Relaxed structures: LiAlSe2

A uniaxial stress strained LiAlSe2 along [100]. Positive strain is tensile. The atoms and the rest of the lattice relaxed, so that the only stress is the imposed one.

LiAlSe2 (I-42d), relaxed in LDA (VASP):
{"group": "I-42d", "cell": {"a": 5.765, "c": 10.676}, "sites": [["Al", "4b", 0, 0, 0.5], ["Li", "4a", 0, 0, 0], ["Se", "8d", 0.2339, 0.75, 0.625]]}

LiAlSe2 (I-42d), -0.8% uniaxial strain along [100], relaxed in HSE06 (VASP):
{"group": "I2_12_12_1", "cell": {"a": 5.816, "b": 5.871, "c": 10.812}, "sites": [["Al", "4c", 0, 0.25, 0.1253], ["Li", "4c", 0, 0.25, 0.6243], ["Se", "4a", 0.2279, 0, 0.25], ["Se", "4b", 0.25, 0.4767, 0]]}

LiAlSe2 (I-42d), -0.8% uniaxial strain along [100], relaxed in PBEsol (GPAW):
{"group": "I2_12_12_1", "cell": {"a": 5.829, "b": 5.88, "c": 10.743}, "sites": [["Al", "4c", 0, 0.25, 0.1253], ["Li", "4c", 0, 0.25, 0.6245], ["Se", "4a", 0.2299, 0, 0.25], ["Se", "4b", 0.25, 0.4788, 0]]}

LiAlSe2 (I-42d), -0.8% uniaxial strain along [100], relaxed in r2SCAN (VASP):
{"group": "I2_12_12_1", "cell": {"a": 5.824, "b": 5.87, "c": 10.803}, "sites": [["Al", "4c", 0, 0.25, 0.1255], ["Li", "4c", 0, 0.25, 0.6235], ["Se", "4a", 0.2281, 0, 0.25], ["Se", "4b", 0.25, 0.4764, 0]]}

LiAlSe2 (I-42d), -0.8% uniaxial strain along [100], relaxed in LDA (VASP):
{"group": "I2_12_12_1", "cell": {"a": 5.719, "b": 5.769, "c": 10.729}, "sites": [["Al", "4c", 0, 0.25, 0.1253], ["Li", "4c", 0, 0.25, 0.6246], ["Se", "4a", 0.2349, 0, 0.25], ["Se", "4b", 0.25, 0.4839, 0]]}

LiAlSe2 (I-42d), -1.6% uniaxial strain along [100], relaxed in HSE06 (VASP):
{"group": "I2_12_12_1", "cell": {"a": 5.769, "b": 5.876, "c": 10.861}, "sites": [["Al", "4c", 0, 0.25, 0.1256], ["Li", "4c", 0, 0.25, 0.6239], ["Se", "4a", 0.229, 0, 0.25], ["Se", "4b", 0.25, 0.4768, 0]]}

LiAlSe2 (I-42d), -1.6% uniaxial strain along [100], relaxed in PBEsol (GPAW):
{"group": "I2_12_12_1", "cell": {"a": 5.782, "b": 5.885, "c": 10.796}, "sites": [["Al", "4c", 0, 0.25, 0.1256], ["Li", "4c", 0, 0.25, 0.624], ["Se", "4a", 0.231, 0, 0.25], ["Se", "4b", 0.25, 0.4788, 0]]}

LiAlSe2 (I-42d), -1.6% uniaxial strain along [100], relaxed in LDA (VASP):
{"group": "I2_12_12_1", "cell": {"a": 5.673, "b": 5.775, "c": 10.778}, "sites": [["Al", "4c", 0, 0.25, 0.1256], ["Li", "4c", 0, 0.25, 0.6242], ["Se", "4a", 0.2361, 0, 0.25], ["Se", "4b", 0.25, 0.4838, 0]]}

LiAlSe2 (I-42d), -2.4% uniaxial strain along [100], relaxed in HSE06 (VASP):
{"group": "I2_12_12_1", "cell": {"a": 5.722, "b": 5.882, "c": 10.909}, "sites": [["Al", "4c", 0, 0.25, 0.1258], ["Li", "4c", 0, 0.25, 0.6235], ["Se", "4a", 0.23, 0, 0.25], ["Se", "4b", 0.25, 0.4768, 0]]}

LiAlSe2 (I-42d), -2.4% uniaxial strain along [100], relaxed in PBEsol (GPAW):
{"group": "I2_12_12_1", "cell": {"a": 5.735, "b": 5.89, "c": 10.849}, "sites": [["Al", "4c", 0, 0.25, 0.1259], ["Li", "4c", 0, 0.25, 0.6236], ["Se", "4a", 0.2321, 0, 0.25], ["Se", "4b", 0.25, 0.4788, 0]]}

LiAlSe2 (I-42d), -2.4% uniaxial strain along [100], relaxed in r2SCAN (VASP):
{"group": "I2_12_12_1", "cell": {"a": 5.73, "b": 5.878, "c": 10.905}, "sites": [["Al", "4c", 0, 0.25, 0.1259], ["Li", "4c", 0, 0.25, 0.6232], ["Se", "4a", 0.2301, 0, 0.25], ["Se", "4b", 0.25, 0.4768, 0]]}

LiAlSe2 (I-42d), -2.4% uniaxial strain along [100], relaxed in LDA (VASP):
{"group": "I2_12_12_1", "cell": {"a": 5.627, "b": 5.784, "c": 10.826}, "sites": [["Al", "4c", 0, 0.25, 0.1259], ["Li", "4c", 0, 0.25, 0.6237], ["Se", "4a", 0.2373, 0, 0.25], ["Se", "4b", 0.25, 0.4837, 0]]}

LiAlSe2 (I-42d), -2.4% uniaxial strain along [100], other dimensions held, relaxed in HSE06 (VASP):
{"group": "I2_12_12_1", "cell": {"a": 5.722, "b": 5.863, "c": 10.766}, "sites": [["Al", "4c", 0, 0.25, 0.1258], ["Li", "4c", 0, 0.25, 0.6234], ["Se", "4a", 0.2315, 0, 0.25], ["Se", "4b", 0.25, 0.4783, 0]]}

LiAlSe2 (I-42d), -2.4% uniaxial strain along [100], other dimensions held, relaxed in PBEsol (GPAW):
{"group": "I2_12_12_1", "cell": {"a": 5.735, "b": 5.876, "c": 10.688}, "sites": [["Al", "4c", 0, 0.25, 0.1259], ["Li", "4c", 0, 0.25, 0.6236], ["Se", "4a", 0.2337, 0, 0.25], ["Se", "4b", 0.25, 0.4804, 0]]}

LiAlSe2 (I-42d), -2.4% uniaxial strain along [100], other dimensions held, relaxed in r2SCAN (VASP):
{"group": "I2_12_12_1", "cell": {"a": 5.73, "b": 5.871, "c": 10.737}, "sites": [["Al", "4c", 0, 0.25, 0.1259], ["Li", "4c", 0, 0.25, 0.6231], ["Se", "4a", 0.2316, 0, 0.25], ["Se", "4b", 0.25, 0.4782, 0]]}

LiAlSe2 (I-42d), -2.4% uniaxial strain along [100], other dimensions held, relaxed in LDA (VASP):
{"group": "I2_12_12_1", "cell": {"a": 5.627, "b": 5.765, "c": 10.676}, "sites": [["Al", "4c", 0, 0.25, 0.1259], ["Li", "4c", 0, 0.25, 0.6236], ["Se", "4a", 0.2388, 0, 0.25], ["Se", "4b", 0.25, 0.4853, 0]]}
